Relaxed structures: Ir

Films of Ir with (0001) faces were cut to different thicknesses. Each has the bulk's composition, and bare surfaces. The in-plane lattice was held at the bulk's, and all atoms relaxed.

Ir (P63/mmc), relaxed in r2SCAN (our DFT code):
{"group": "P6_3/mmc", "cell": {"a": 2.721, "c": 8.88}, "sites": [["Ir", "2a", 0, 0, 0], ["Ir", "2c", "1/3", "2/3", 0.25]]}

Ir (P63/mmc), relaxed in r2SCAN+SOC (our DFT code):
{"group": "P6_3/mmc", "cell": {"a": 2.722, "c": 8.883}, "sites": [["Ir", "2a", 0, 0, 0], ["Ir", "2c", "1/3", "2/3", 0.25]]}

The (0001) surface of Ir (P63/mmc), 4.4 Å film, relaxed in r2SCAN (our DFT code):
2
Lattice="2.7208 0 0 -1.3604 2.3563 0 0 0 15.2115" pbc="T T F"
Ir 0 0 6.544
Ir 0 1.571 8.667

The (0001) surface of Ir (P63/mmc), 4.4 Å film, relaxed in PBEsol (GPAW):
2
Lattice="2.7098 0 0 -1.3549 2.3468 0 0 0 15.2115" pbc="T T F"
Ir 0 0 6.546
Ir 0 1.565 8.666

The (0001) surface of Ir (P63/mmc), 4.4 Å film, relaxed in r2SCAN+SOC (our DFT code):
2
Lattice="2.7222 0 0 -1.3611 2.3575 0 0 0 15.2115" pbc="T T F"
Ir 0 0 6.539
Ir 0 1.572 8.672

The (0001) surface of Ir (P63/mmc), 6.6 Å film, relaxed in r2SCAN (our DFT code):
3
Lattice="2.7208 0 0 -1.3604 2.3563 0 0 0 17.423" pbc="T T F"
Ir 0 0 6.532
Ir 0 1.571 8.712
Ir 0 0 10.891

The (0001) surface of Ir (P63/mmc), 6.6 Å film, relaxed in PBEsol (GPAW):
3
Lattice="2.7098 0 0 -1.3549 2.3468 0 0 0 17.423" pbc="T T F"
Ir 0 0 6.537
Ir 0 1.565 8.712
Ir 0 0 10.886

The (0001) surface of Ir (P63/mmc), 6.6 Å film, relaxed in r2SCAN+SOC (our DFT code):
3
Lattice="2.7222 0 0 -1.3611 2.3575 0 0 0 17.423" pbc="T T F"
Ir 0 0 6.532
Ir 0 1.572 8.712
Ir 0 0 10.891

The (0001) surface of Ir (P63/mmc), 11.1 Å film, relaxed in r2SCAN (our DFT code):
5
Lattice="2.7208 0 0 -1.3604 2.3563 0 0 0 21.8461" pbc="T T F"
Ir 0 0 6.524
Ir 0 1.571 8.713
Ir 0 0 10.923
Ir 1.36 0.785 13.133
Ir 0 0 15.322

The (0001) surface of Ir (P63/mmc), 11.1 Å film, relaxed in PBEsol (GPAW):
5
Lattice="2.7098 0 0 -1.3549 2.3468 0 0 0 21.8461" pbc="T T F"
Ir 0 0 6.537
Ir 0 1.565 8.72
Ir 0 0 10.923
Ir 1.355 0.782 13.126
Ir 0 0 15.309

The (0001) surface of Ir (P63/mmc), 11.1 Å film, relaxed in r2SCAN+SOC (our DFT code):
5
Lattice="2.7222 0 0 -1.3611 2.3575 0 0 0 21.8461" pbc="T T F"
Ir 0 0 6.517
Ir 0 1.572 8.712
Ir 0 0 10.923
Ir 1.361 0.786 13.135
Ir 0 0 15.329

The (0001) surface of Ir (P63/mmc), 15.5 Å film, relaxed in r2SCAN (our DFT code):
7
Lattice="2.7208 0 0 -1.3604 2.3563 0 0 0 26.2691" pbc="T T F"
Ir 0 0 6.526
Ir 0 1.571 8.705
Ir 0 0 10.908
Ir 1.36 0.785 13.135
Ir 0 0 15.361
Ir 0 1.571 17.565
Ir 0 0 19.743

The (0001) surface of Ir (P63/mmc), 15.5 Å film, relaxed in PBEsol (GPAW):
7
Lattice="2.7098 0 0 -1.3549 2.3468 0 0 0 26.2691" pbc="T T F"
Ir 0 0 6.547
Ir 0 1.565 8.72
Ir 0 0 10.916
Ir 1.355 0.782 13.135
Ir 0 0 15.353
Ir 0 1.565 17.549
Ir 0 0 19.722

The (0001) surface of Ir (P63/mmc), 15.5 Å film, relaxed in r2SCAN+SOC (our DFT code):
7
Lattice="2.7222 0 0 -1.3611 2.3575 0 0 0 26.2691" pbc="T T F"
Ir 0 0 6.514
Ir 0 1.572 8.701
Ir 0 0 10.906
Ir 1.361 0.786 13.135
Ir 0 0 15.363
Ir 0 1.572 17.568
Ir 0 0 19.755
